Relaxed structures: FeGa3

The amount of Pt in FeGa3 was varied, by putting it in place of one Ga atom (3-fold site) in cells of 32 and 16 atoms. In each cell the atoms and the lattice relaxed.

Pt substituting for Ga (3-fold site) in FeGa3 (P42/mnm), 4.17% Pt, spin-polarized, relaxed in r2SCAN (doubtful):
32
Lattice="-6.0945 6.0945 0 -6.2146 -6.2146 -0.0978 6.2056 0.1112 6.7005" pbc="T T T"
Ga -6.075 -3.154 0.04
Fe -7.11 -1.015 0.015
Ga -9.249 0.019 0.04
Fe -5.172 0.922 0.045
Pt -4.02 -4.02 1.401
Ga -2.225 -2.225 1.512
Ga -5.169 -1.04 1.586
Ga -7.134 0.925 1.586
Ga -0.996 0.969 1.569
Ga -5.126 5.099 1.569
Ga -8.243 -2.149 1.752
Ga -3.985 2.109 1.791
Ga -3.304 -6.002 3.105
Ga -6.002 -3.304 3.105
Ga -0.022 -2.968 3.336
Ga -2.968 -0.022 3.336
Fe -2.027 2.102 3.343
Fe -3.993 4.068 3.343
Fe -2.187 -3.873 3.353
Fe -3.873 -2.187 3.353
Ga -2.013 4.081 4.823
Ga -1.044 -5.128 4.926
Ga -5.129 -1.044 4.926
Ga -3.993 2.102 4.887
Ga -2.053 -2.053 5.031
Ga 2.169 2.169 5.047
Ga 1.004 -0.921 5.15
Ga -0.921 1.004 5.15
Fe -5.354 0.741 6.478
Fe -0.821 5.274 6.623
Ga 3.112 0.05 6.663
Ga 0.05 3.112 6.663

Pt substituting for Ga (3-fold site) in FeGa3 (P42/mnm), 4.17% Pt, spin-polarized, relaxed in PBEsol (doubtful):
32
Lattice="-6.0899 6.0899 0 -6.172 -6.172 -0.0789 6.1722 0.0822 6.6136" pbc="T T T"
Ga -6.039 -3.121 0.05
Fe -7.078 -0.988 0.01
Ga -9.211 0.051 0.05
Fe -5.168 0.922 0.032
Pt -4.028 -4.028 1.473
Ga -2.205 -2.205 1.567
Ga -5.143 -0.995 1.588
Ga -7.085 0.947 1.588
Ga -0.987 0.972 1.557
Ga -5.118 5.103 1.557
Ga -8.212 -2.122 1.718
Ga -3.987 2.103 1.741
Ga -3.223 -5.998 3.118
Ga -5.998 -3.223 3.118
Fe -2.126 -3.91 3.304
Ga -0.019 -2.981 3.28
Fe -3.91 -2.126 3.304
Ga -2.981 -0.019 3.28
Fe -2.045 2.109 3.305
Fe -3.981 4.045 3.305
Ga -4.011 2.079 4.827
Ga -2.029 4.061 4.803
Ga -1.032 -5.116 4.885
Ga -2.059 -2.059 4.932
Ga -5.116 -1.032 4.885
Ga 2.166 2.166 4.942
Ga 0.993 -0.925 5.072
Ga -0.925 0.993 5.072
Fe -5.334 0.755 6.403
Ga 3.09 0.029 6.581
Ga 0.029 3.09 6.581
Fe -0.832 5.258 6.552

Pt substituting for Ga (3-fold site) in FeGa3 (P42/mnm), 8.33% Pt, spin-polarized, relaxed in r2SCAN:
16
Lattice="6.1009 0.1495 0.0988 0.1495 6.1009 0.0988 0.104 0.104 6.8015" pbc="T T T"
Ga 3.002 0.171 0.199
Ga 0.171 3.002 0.199
Fe 5.328 5.328 0.179
Pt 2.265 2.265 1.586
Ga 5.073 1.141 1.753
Ga 4.069 4.069 1.765
Ga 1.141 5.073 1.753
Ga 2.939 0.289 3.333
Ga 0.289 2.939 3.333
Fe 4.084 2.397 3.587
Fe 2.397 4.084 3.587
Ga 2.201 2.201 5.231
Ga 4.294 4.294 5.182
Ga 5.166 1.221 5.273
Ga 1.221 5.166 5.273
Fe 0.842 0.842 6.759

Pt substituting for Ga (3-fold site) in FeGa3 (P42/mnm), 8.33% Pt, spin-polarized, relaxed in PBEsol (doubtful):
16
Lattice="6.0801 0.1141 0.0949 0.1141 6.0801 0.0949 0.1007 0.1007 6.6853" pbc="T T T"
Ga 2.995 0.148 0.185
Ga 0.148 2.995 0.185
Fe 5.283 5.283 0.167
Pt 2.226 2.226 1.591
Ga 5.061 1.11 1.72
Ga 1.11 5.061 1.72
Ga 4.025 4.025 1.756
Ga 2.97 0.242 3.28
Ga 0.242 2.97 3.28
Fe 4.088 2.326 3.515
Fe 2.326 4.088 3.515
Ga 2.202 2.202 5.124
Ga 4.212 4.212 5.099
Ga 5.146 1.184 5.179
Ga 1.184 5.146 5.179
Fe 0.845 0.845 6.633
